Relaxed structures: TiNb2Ge2

In TiNb2Ge2, a fraction x of the Ti atoms was replaced by Ta. Every composition used one cell of 10 atoms with 2 of these sites, and the atoms and the lattice relaxed.

TaTiNb4Ge4 (P4/m), relaxed in PBEsol (VASP):
{"group": "P4/m", "cell": {"a": 6.775, "c": 3.529}, "sites": [["Ge", "4j", 0.1374, 0.371, 0], ["Nb", "4k", 0.1661, 0.6718, 0.5], ["Ta", "1a", 0, 0, 0], ["Ti", "1c", 0.5, 0.5, 0]]}
